Relaxed structures: Ru4Co7Ni

The amount of Cu in Ru4Co7Ni was varied, by putting it in place of one Ru atom (site 3 of 4) in cells of 48 and 12 atoms. In each cell the atoms and the lattice relaxed.

Ru4Co7Ni (P3m1), spin-polarized, relaxed in r2SCAN:
{"group": "P3m1", "cell": {"a": 2.597, "c": 24.391}, "sites": [["Co", "1b", "1/3", "2/3", 0.0483], ["Co", "1b", "1/3", "2/3", 0.2073], ["Co", "1b", "1/3", "2/3", 0.3795], ["Co", "1c", "2/3", "1/3", 0.1276], ["Co", "1c", "2/3", "1/3", 0.4575], ["Co", "1c", "2/3", "1/3", 0.6192], ["Co", "1c", "2/3", "1/3", 0.7892], ["Ni", "1b", "1/3", "2/3", 0.5385], ["Ru", "1b", "1/3", "2/3", 0.7039], ["Ru", "1b", "1/3", "2/3", 0.8747], ["Ru", "1c", "2/3", "1/3", 0.2926], ["Ru", "1c", "2/3", "1/3", 0.9616]]}

Cu substituting for Ru (site 3 of 4) in Ru4Co7Ni (P3m1), 6.25% Cu, spin-polarized, relaxed in r2SCAN:
{"group": "P3m1", "cell": {"a": 5.171, "c": 24.5}, "sites": [["Co", "1a", 0, 0, 0.0482], ["Co", "1a", 0, 0, 0.2079], ["Co", "1a", 0, 0, 0.3796], ["Co", "1c", "2/3", "1/3", 0.1283], ["Co", "1c", "2/3", "1/3", 0.4573], ["Co", "1c", "2/3", "1/3", 0.6187], ["Co", "1c", "2/3", "1/3", 0.7894], ["Co", "3d", 0.0007, 0.5003, 0.2071], ["Co", "3d", 0.0024, 0.5012, 0.0482], ["Co", "3d", 0.1641, 0.3283, 0.7893], ["Co", "3d", 0.1653, 0.3306, 0.1278], ["Co", "3d", 0.1665, 0.3331, 0.4574], ["Co", "3d", 0.1679, 0.3358, 0.6187], ["Co", "3d", 0.5003, 0.0005, 0.3794], ["Cu", "1a", 0, 0, 0.8731], ["Ni", "1a", 0, 0, 0.5383], ["Ni", "3d", 0.5001, 0.0003, 0.5382], ["Ru", "1a", 0, 0, 0.7007], ["Ru", "1c", "2/3", "1/3", 0.2922], ["Ru", "1c", "2/3", "1/3", 0.9607], ["Ru", "3d", 0.0017, 0.5009, 0.875], ["Ru", "3d", 0.0019, 0.501, 0.7045], ["Ru", "3d", 0.1649, 0.3298, 0.9634], ["Ru", "3d", 0.1667, 0.3334, 0.2928]]}

Cu substituting for Ru (site 3 of 4) in Ru4Co7Ni (P3m1), 6.25% Cu, spin-polarized, relaxed in PBEsol:
{"group": "P3m1", "cell": {"a": 5.139, "c": 24.03}, "sites": [["Co", "1a", 0, 0, 0.0484], ["Co", "1a", 0, 0, 0.2084], ["Co", "1a", 0, 0, 0.3781], ["Co", "1c", "2/3", "1/3", 0.128], ["Co", "1c", "2/3", "1/3", 0.4576], ["Co", "1c", "2/3", "1/3", 0.6198], ["Co", "1c", "2/3", "1/3", 0.789], ["Co", "3d", 0.0004, 0.5002, 0.3782], ["Co", "3d", 0.0014, 0.5007, 0.0486], ["Co", "3d", 0.1664, 0.3328, 0.6192], ["Co", "3d", 0.1667, 0.3334, 0.4576], ["Co", "3d", 0.1667, 0.3335, 0.7874], ["Co", "3d", 0.1671, 0.3341, 0.1286], ["Co", "3d", 0.5001, 0.0001, 0.2082], ["Cu", "1a", 0, 0, 0.8724], ["Ni", "1a", 0, 0, 0.5384], ["Ni", "3d", 0.5001, 0.0001, 0.5384], ["Ru", "1a", 0, 0, 0.7041], ["Ru", "1c", "2/3", "1/3", 0.2933], ["Ru", "1c", "2/3", "1/3", 0.9607], ["Ru", "3d", 0.0009, 0.5005, 0.8736], ["Ru", "3d", 0.1656, 0.3313, 0.9642], ["Ru", "3d", 0.1668, 0.3335, 0.2931], ["Ru", "3d", 0.5003, 0.0006, 0.7036]]}

Cu substituting for Ru (site 3 of 4) in Ru4Co7Ni (P3m1), 25% Cu, spin-polarized, relaxed in r2SCAN:
12
Lattice="2.5678 0 0 -1.2839 2.2238 0 0 0 24.5883" pbc="T T T"
Co 0 1.483 1.166
Co 1.284 0.741 3.142
Co 0 1.483 5.093
Ru 1.284 0.741 7.193
Co 0 1.483 9.337
Co 1.284 0.741 11.255
Ni 0 1.483 13.246
Co 1.284 0.741 15.217
Ru 0 1.483 17.323
Co 1.284 0.741 19.399
Cu 0 1.483 21.466
Ru 1.284 0.741 23.693

Cu substituting for Ru (site 3 of 4) in Ru4Co7Ni (P3m1), 25% Cu, spin-polarized, relaxed in PBEsol:
12
Lattice="2.5543 0 0 -1.2772 2.2121 0 0 0 24.0606" pbc="T T T"
Co 0 1.475 1.143
Co 1.277 0.737 3.072
Co 0 1.475 5
Ru 1.277 0.737 7.048
Co 0 1.475 9.099
Co 1.277 0.737 11.014
Ni 0 1.475 12.962
Co 1.277 0.737 14.92
Ru 0 1.475 16.957
Co 1.277 0.737 18.956
Cu 0 1.475 20.994
Ru 1.277 0.737 23.198
